Relaxed structures: Pt

In pure Pt, every Pt atom was replaced by Ni or Ir. Each began in the structure of Pt, and the atoms and the lattice relaxed within its symmetry.

Pt (Fm-3m), relaxed in AM05 (VASP):
{"group": "Fm-3m", "cell": {"a": 3.906}, "sites": [["Pt", "4a", 0, 0, 0]]}

Ir (Fm-3m), relaxed in AM05 (VASP):
{"group": "Fm-3m", "cell": {"a": 3.823}, "sites": [["Ir", "4a", 0, 0, 0]]}
